Relaxed structures: MoRh6Sn

In MoRh6Sn, a fraction x of the Sn atoms was replaced by Ge. Every composition used one cell of 16 atoms with 2 of these sites, and the atoms and the lattice relaxed.

MoRh6Sn (P4/mmm), relaxed in vdW-DF3-opt1 (Quantum ESPRESSO):
{"group": "P4/mmm", "cell": {"a": 3.863, "c": 7.771}, "sites": [["Mo", "1a", 0, 0, 0], ["Rh", "1c", 0.5, 0.5, 0], ["Rh", "1d", 0.5, 0.5, 0.5], ["Rh", "4i", 0, 0.5, 0.2373], ["Sn", "1b", 0, 0, 0.5]]}

Mo2Rh12SnGe (I4/mmm), relaxed in PBEsol (Quantum ESPRESSO):
{"group": "I4/mmm", "cell": {"a": 5.415, "c": 15.356}, "sites": [["Ge", "2a", 0, 0, 0], ["Mo", "4e", 0, 0, 0.2519], ["Rh", "4c", 0, 0.5, 0], ["Rh", "4d", 0, 0.5, 0.25], ["Rh", "16m", 0.2472, 0.2472, 0.1294], ["Sn", "2b", 0, 0, 0.5]]}

Mo2Rh12SnGe (I4/mmm), relaxed in vdW-DF3-opt1 (Quantum ESPRESSO):
{"group": "I4/mmm", "cell": {"a": 5.431, "c": 15.396}, "sites": [["Ge", "2a", 0, 0, 0], ["Mo", "4e", 0, 0, 0.252], ["Rh", "4c", 0, 0.5, 0], ["Rh", "4d", 0, 0.5, 0.25], ["Rh", "16m", 0.2472, 0.2472, 0.1292], ["Sn", "2b", 0, 0, 0.5]]}

MoRh6Ge (P4/mmm), relaxed in r2SCAN (VASP):
{"group": "P4/mmm", "cell": {"a": 3.824, "c": 7.651}, "sites": [["Ge", "1b", 0, 0, 0.5], ["Mo", "1a", 0, 0, 0], ["Rh", "1c", 0.5, 0.5, 0], ["Rh", "1d", 0.5, 0.5, 0.5], ["Rh", "4i", 0, 0.5, 0.2462]]}

MoRh6Ge (P4/mmm), relaxed in PBEsol (Quantum ESPRESSO):
{"group": "P4/mmm", "cell": {"a": 3.801, "c": 7.613}, "sites": [["Ge", "1b", 0, 0, 0.5], ["Mo", "1a", 0, 0, 0], ["Rh", "1c", 0.5, 0.5, 0], ["Rh", "1d", 0.5, 0.5, 0.5], ["Rh", "4i", 0, 0.5, 0.246]]}

MoRh6Ge (P4/mmm), relaxed in vdW-DF3-opt1 (Quantum ESPRESSO):
{"group": "P4/mmm", "cell": {"a": 3.812, "c": 7.633}, "sites": [["Ge", "1b", 0, 0, 0.5], ["Mo", "1a", 0, 0, 0], ["Rh", "1c", 0.5, 0.5, 0], ["Rh", "1d", 0.5, 0.5, 0.5], ["Rh", "4i", 0, 0.5, 0.2464]]}
